Relaxed structures: Hg2Zn3Se3Te2

In Hg2Zn3Se3Te2, a fraction x of the Se atoms was replaced by S. Every composition used one cell of 10 atoms with 3 of these sites, and the atoms and the lattice relaxed.

Hg2Zn3Se3Te2 (Cm), relaxed in vdW-DF2 (VASP):
{"group": "Cm", "cell": {"a": 14.813, "b": 4.447, "c": 10.952, "beta": 119.61}, "sites": [["Hg", "2a", 0.1881, 0, 0.787], ["Hg", "2a", 0.3036, 0.5, 0.1986], ["Se", "2a", 0.2057, 0, 0.5387], ["Se", "2a", 0.3024, 0.5, 0.9417], ["Se", "2a", 0.4855, 0.5, 0.7499], ["Te", "2a", 0.088, 0.5, 0.1406], ["Te", "2a", 0.4228, 0, 0.3825], ["Zn", "2a", 0.1165, 0.5, 0.4093], ["Zn", "2a", 0.3989, 0, 0.6157], ["Zn", "2a", 0.4884, 0.5, 0.9858]]}

Hg2Zn3Se2STe2 (Cm), relaxed in PBEsol (VASP):
{"group": "Cm", "cell": {"a": 13.952, "b": 4.191, "c": 10.337, "beta": 119.89}, "sites": [["Hg", "2a", 0.1845, 0, 0.7766], ["Hg", "2a", 0.3059, 0.5, 0.1946], ["S", "2a", 0.2048, 0, 0.5398], ["Se", "2a", 0.2995, 0.5, 0.9355], ["Se", "2a", 0.484, 0.5, 0.7476], ["Te", "2a", 0.0918, 0.5, 0.1482], ["Te", "2a", 0.4238, 0, 0.3839], ["Zn", "2a", 0.1238, 0.5, 0.4221], ["Zn", "2a", 0.3914, 0, 0.6133], ["Zn", "2a", 0.4904, 0.5, 0.9884]]}

Hg2Zn3Se2STe2 (Cm), relaxed in r2SCAN (VASP):
{"group": "Cm", "cell": {"a": 14.054, "b": 4.22, "c": 10.414, "beta": 119.98}, "sites": [["Hg", "2a", 0.194, 0, 0.8048], ["Hg", "2a", 0.3162, 0.5, 0.2228], ["S", "2a", 0.2946, 0.5, 0.4604], ["Se", "2a", 0.0166, 0, 0.2522], ["Se", "2a", 0.2002, 0, 0.0645], ["Te", "2a", 0.0755, 0.5, 0.6153], ["Te", "2a", 0.4085, 0, 0.8525], ["Zn", "2a", 0.0098, 0, 0.0121], ["Zn", "2a", 0.1085, 0.5, 0.3869], ["Zn", "2a", 0.376, 0, 0.5785]]}

Hg2Zn3Se2STe2 (Cm), relaxed in vdW-DF2 (VASP):
{"group": "Cm", "cell": {"a": 14.673, "b": 4.396, "c": 10.874, "beta": 119.9}, "sites": [["Hg", "2a", 0.1843, 0, 0.7788], ["Hg", "2a", 0.3062, 0.5, 0.1968], ["S", "2a", 0.2056, 0, 0.5377], ["Se", "2a", 0.3011, 0.5, 0.9365], ["Se", "2a", 0.4821, 0.5, 0.7474], ["Te", "2a", 0.0909, 0.5, 0.1466], ["Te", "2a", 0.4259, 0, 0.3865], ["Zn", "2a", 0.1235, 0.5, 0.4201], ["Zn", "2a", 0.3898, 0, 0.6119], ["Zn", "2a", 0.4906, 0.5, 0.9878]]}

Hg2Zn3SeS2Te2 (Cm), relaxed in PBEsol (VASP):
{"group": "Cm", "cell": {"a": 13.822, "b": 4.159, "c": 10.251, "beta": 119.96}, "sites": [["Hg", "2a", 0.1909, 0, 0.7864], ["Hg", "2a", 0.3034, 0.5, 0.1838], ["S", "2a", 0.2068, 0, 0.5446], ["S", "2a", 0.2989, 0.5, 0.9336], ["Se", "2a", 0.4868, 0.5, 0.751], ["Te", "2a", 0.0901, 0.5, 0.147], ["Te", "2a", 0.4217, 0, 0.3787], ["Zn", "2a", 0.1249, 0.5, 0.424], ["Zn", "2a", 0.3939, 0, 0.6133], ["Zn", "2a", 0.4826, 0.5, 0.9876]]}

Hg2Zn3SeS2Te2 (Cm), relaxed in r2SCAN (VASP):
{"group": "Cm", "cell": {"a": 13.93, "b": 4.19, "c": 10.323, "beta": 120.07}, "sites": [["Hg", "2a", 0.1896, 0, 0.7857], ["Hg", "2a", 0.3037, 0.5, 0.184], ["S", "2a", 0.2073, 0, 0.5442], ["S", "2a", 0.2993, 0.5, 0.933], ["Se", "2a", 0.4862, 0.5, 0.7513], ["Te", "2a", 0.0902, 0.5, 0.1468], ["Te", "2a", 0.4222, 0, 0.3794], ["Zn", "2a", 0.1248, 0.5, 0.424], ["Zn", "2a", 0.3939, 0, 0.6134], ["Zn", "2a", 0.4827, 0.5, 0.9882]]}

Hg2Zn3SeS2Te2 (Cm), relaxed in vdW-DF2 (VASP):
{"group": "Cm", "cell": {"a": 14.519, "b": 4.36, "c": 10.775, "beta": 119.94}, "sites": [["Hg", "2a", 0.1903, 0, 0.7875], ["Hg", "2a", 0.3033, 0.5, 0.1864], ["S", "2a", 0.2077, 0, 0.5427], ["S", "2a", 0.3011, 0.5, 0.9348], ["Se", "2a", 0.4853, 0.5, 0.7508], ["Te", "2a", 0.0888, 0.5, 0.1453], ["Te", "2a", 0.4239, 0, 0.3814], ["Zn", "2a", 0.1246, 0.5, 0.422], ["Zn", "2a", 0.3926, 0, 0.6122], ["Zn", "2a", 0.4824, 0.5, 0.987]]}

Hg2Zn3S3Te2 (Cm), relaxed in PBEsol (VASP):
{"group": "Cm", "cell": {"a": 13.706, "b": 4.116, "c": 10.145, "beta": 119.98}, "sites": [["Hg", "2a", 0.1829, 0, 0.7852], ["Hg", "2a", 0.3044, 0.5, 0.1854], ["S", "2a", 0.21, 0, 0.5485], ["S", "2a", 0.2968, 0.5, 0.9308], ["S", "2a", 0.4847, 0.5, 0.7494], ["Te", "2a", 0.0881, 0.5, 0.1422], ["Te", "2a", 0.4249, 0, 0.3842], ["Zn", "2a", 0.1278, 0.5, 0.4244], ["Zn", "2a", 0.3998, 0, 0.6236], ["Zn", "2a", 0.4806, 0.5, 0.9764]]}

Hg2Zn3S3Te2 (Cm), relaxed in r2SCAN (VASP):
{"group": "Cm", "cell": {"a": 13.824, "b": 4.148, "c": 10.215, "beta": 120.11}, "sites": [["Hg", "2a", 0.1821, 0, 0.786], ["Hg", "2a", 0.3047, 0.5, 0.1864], ["S", "2a", 0.2104, 0, 0.5482], ["S", "2a", 0.2973, 0.5, 0.9307], ["S", "2a", 0.4839, 0.5, 0.7491], ["Te", "2a", 0.0881, 0.5, 0.1416], ["Te", "2a", 0.4258, 0, 0.385], ["Zn", "2a", 0.1282, 0.5, 0.4245], ["Zn", "2a", 0.3991, 0, 0.6224], ["Zn", "2a", 0.4803, 0.5, 0.976]]}

Hg2Zn3S3Te2 (Cm), relaxed in vdW-DF2 (VASP):
{"group": "Cm", "cell": {"a": 14.394, "b": 4.311, "c": 10.652, "beta": 119.96}, "sites": [["Hg", "2a", 0.1961, 0, 0.8111], ["Hg", "2a", 0.3164, 0.5, 0.2125], ["S", "2a", 0.017, 0, 0.2507], ["S", "2a", 0.2012, 0, 0.0677], ["S", "2a", 0.2892, 0.5, 0.4538], ["Te", "2a", 0.0726, 0.5, 0.6129], ["Te", "2a", 0.4135, 0, 0.8601], ["Zn", "2a", 0.0199, 0, 0.0252], ["Zn", "2a", 0.1018, 0.5, 0.3783], ["Zn", "2a", 0.3723, 0, 0.5776]]}
